Relaxed structures: MgCdCl4

Sheets with different numbers of (100) layers were taken from layered MgCdCl4, stacked as in the bulk. Indices refer to the conventional cell of the ordered crystal (P2/c). On the hexagonal axes of the simpler crystal in which Mg and Cd aren't told apart, (100) is of the type {0001}. Each sheet stands free in vacuum, and its atoms and in-plane lattice relaxed.

A sheet of MgCdCl4 (P2/c), 1 layer, relaxed in PBE+D3(BJ) (GPAW):
12
Lattice="7.4733 0 0 0 6.4362 0 0 0 15.8693" pbc="T T F"
Cl 6.621 0.48 6.529
Cl 2.716 0.602 6.492
Cl 0.853 3.698 6.529
Cl 4.757 3.82 6.492
Mg 0.909 1.609 7.935
Cd 4.689 1.609 7.935
Cd 2.784 4.827 7.935
Mg 6.564 4.827 7.935
Cl 6.621 2.739 9.34
Cl 0.853 5.957 9.34
Cl 2.716 2.616 9.378
Cl 4.757 5.835 9.378

A sheet of MgCdCl4 (P2/c), 2 layers, relaxed in PBE+D3(BJ) (GPAW):
24
Lattice="7.4759 0 0 0 6.4379 0 0 0 21.7087" pbc="T T F"
Cl 6.619 0.481 6.498
Cl 2.721 0.6 6.467
Cl 0.857 3.7 6.498
Cl 4.755 3.819 6.467
Mg 0.909 1.61 7.899
Cd 4.691 1.609 7.915
Cd 2.785 4.828 7.915
Mg 6.567 4.828 7.899
Cl 2.714 2.615 9.346
Cl 6.627 2.741 9.3
Cl 4.762 5.834 9.346
Cl 0.849 5.96 9.3
Cl 0.849 1.556 12.409
Cl 4.762 1.682 12.362
Cl 6.627 4.775 12.409
Cl 2.714 4.901 12.362
Cd 2.785 2.687 13.794
Mg 6.567 2.687 13.81
Mg 0.909 5.906 13.81
Cd 4.691 5.906 13.794
Cl 2.721 0.477 15.241
Cl 6.619 0.597 15.21
Cl 4.755 3.696 15.241
Cl 0.857 3.816 15.21
